CsPbSnI5 (Fmmm)

This crystal was built from CsPbSnCl5 (Fmmm; itself made from CsPb2Br5 by substitution) by replacing Cl by I.

Method
The geometry is from PBE (GPAW, 550 eV cutoff) under symmetry constraints. Single-point runs followed with the hybrid PBE0 (VASP). Values from the machine-learned potential MACE-MPA-0 follow a separate relaxation.

Computing times, on virtual CPUs of a shared server
Method | k-points | One run
PBE (GPAW) | 3×3×3 | 4 min on 6 CPUs
r2SCAN (VASP) | 3×3×3 | not given
PBE0 (VASP) | 2×2×2 | not given
MACE-MPA-0 | n/a | under 1 s on 1 CPU
One run is the wall time to compute the 16-atom cell from scratch, at fixed geometry with those k-points, plus any analysis of its bands, orbitals and charges, which differs between methods.

Spin-orbit coupling is left out of the properties listed below, though the crystal holds I and Pb. The formation energy's elemental references include the I2 molecule. In PBE, the valence edge lies off the points of symmetry and was only roughly located, which at times puts the hole mass 10% or more off.

Structure
data_CsPbSnI5
_symmetry_space_group_name_H-M 'Fmmm'
_symmetry_Int_Tables_number 69
_cell_length_a 12.943
_cell_length_b 12.954
_cell_length_c 16.985
_cell_angle_alpha 90
_cell_angle_beta 90
_cell_angle_gamma 90
loop_
_atom_site_label
_atom_site_fract_x
_atom_site_fract_y
_atom_site_fract_z
I1 0.25 0.25 0
I2 0.1561 0 0.1253
I3 0 0.3463 0.1278
Sn1 0.3224 0 0
Cs1 0.25 0.25 0.25
Pb1 0 0.1763 0

Sn has 8 I at 3.03 to 3.74 Å; Pb has 8 I at 3.09 to 3.72 Å.

Properties
Property | Method and value
Band gap (eV) | PBE gives 1.74, PBE0 gives 3.09
Formation energy (eV/atom) | PBE gives −0.953, MACE-MPA-0 gives −0.974
Volume per atom (Å³) | PBE gives 44.50, MACE-MPA-0 gives 44.81
Harmonic-mean hole mass (m_e) | PBE gives 1.87
Highest TO phonon at Γ (cm⁻¹) | MACE-MPA-0 gives 132

In PBE the gap is nearly direct; the valence edge is mainly I p; the conduction edge is mainly Sn p and Pb p. Local-orbital LDA in the program SIESTA disagrees on the volume per atom, giving 37.01 Å³.

Stability
At 0 K, local-orbital LDA in the program SIESTA finds a vibration that is very soft or unstable.